Relaxed structures: Sr4Ag

Films of Sr4Ag were cut with (010) or (110) faces. Each has the bulk's composition, and bare surfaces. The in-plane lattice was held at the bulk's, and all atoms relaxed.

The (010) surface of Sr4Ag (Fdd2), 11.3 Å film, relaxed in r2SCAN (VASP):
15
Lattice="8.5489 0.0059 0 -4.0062 7.552 0 0 0 23.0674" pbc="T T F"
Sr 5.127 1.301 6.711
Sr 1.871 4.702 6.887
Sr -3.144 7.248 8.126
Ag -0.12 6.63 8.619
Sr -1.012 3.493 9.47
Sr 3.161 2.445 10.006
Sr 2.22 7.133 10.611
Ag 0.611 1.017 11.534
Sr 5.257 5.307 12.457
Sr 0.675 3.939 13.061
Sr 3.559 0.745 13.597
Ag 5.91 3.005 14.449
Sr 7.876 0.624 14.942
Sr 3.274 3.858 16.181
Sr -1.257 5.138 16.356

The (110) surface of Sr4Ag (Fdd2), 10.4 Å film, relaxed in r2SCAN (VASP):
20
Lattice="8.8181 0 0 0 10.6118 0 0 0 22.6287" pbc="T T F"
Sr 0.01 9.91 6.655
Sr 4.325 10.067 6.682
Sr 2.212 2.864 8.308
Sr 6.599 2.874 8.283
Ag 0.021 5.127 8.522
Ag 6.595 10.363 8.705
Sr 6.57 7.241 9.181
Sr 2.235 7.254 9.249
Sr 0.019 0.091 10.851
Sr 4.405 0.093 10.963
Sr 8.814 4.477 11.666
Sr 4.428 4.479 11.777
Sr 2.161 7.94 13.447
Sr 6.644 7.927 13.38
Ag 2.186 4.819 13.923
Ag 4.43 10.054 14.107
Sr 2.19 1.696 14.345
Sr 6.621 1.706 14.321
Sr 8.734 5.115 15.946
Sr 4.419 5.272 15.974

The (110) surface of Sr4Ag (Fdd2), 10.4 Å film, relaxed in PBEsol (VASP):
20
Lattice="8.6335 0 0 0 10.3979 0 0 0 22.6287" pbc="T T F"
Sr 0.002 9.63 6.763
Sr 4.218 9.838 6.774
Sr 6.467 2.812 8.305
Sr 2.174 2.784 8.371
Ag 0.038 5.061 8.454
Ag 6.441 10.151 8.786
Sr 6.416 7.082 9.228
Sr 2.201 7.12 9.322
Sr 0.031 0.097 10.873
Sr 4.312 0.096 11.038
Sr 8.629 4.381 11.591
Sr 4.348 4.381 11.756
Sr 6.518 7.756 13.307
Sr 2.099 7.793 13.401
Ag 2.124 4.725 13.843
Ag 4.355 9.814 14.175
Sr 2.15 1.666 14.324
Sr 6.49 1.693 14.258
Sr 8.535 5.037 15.855
Sr 4.318 5.245 15.865
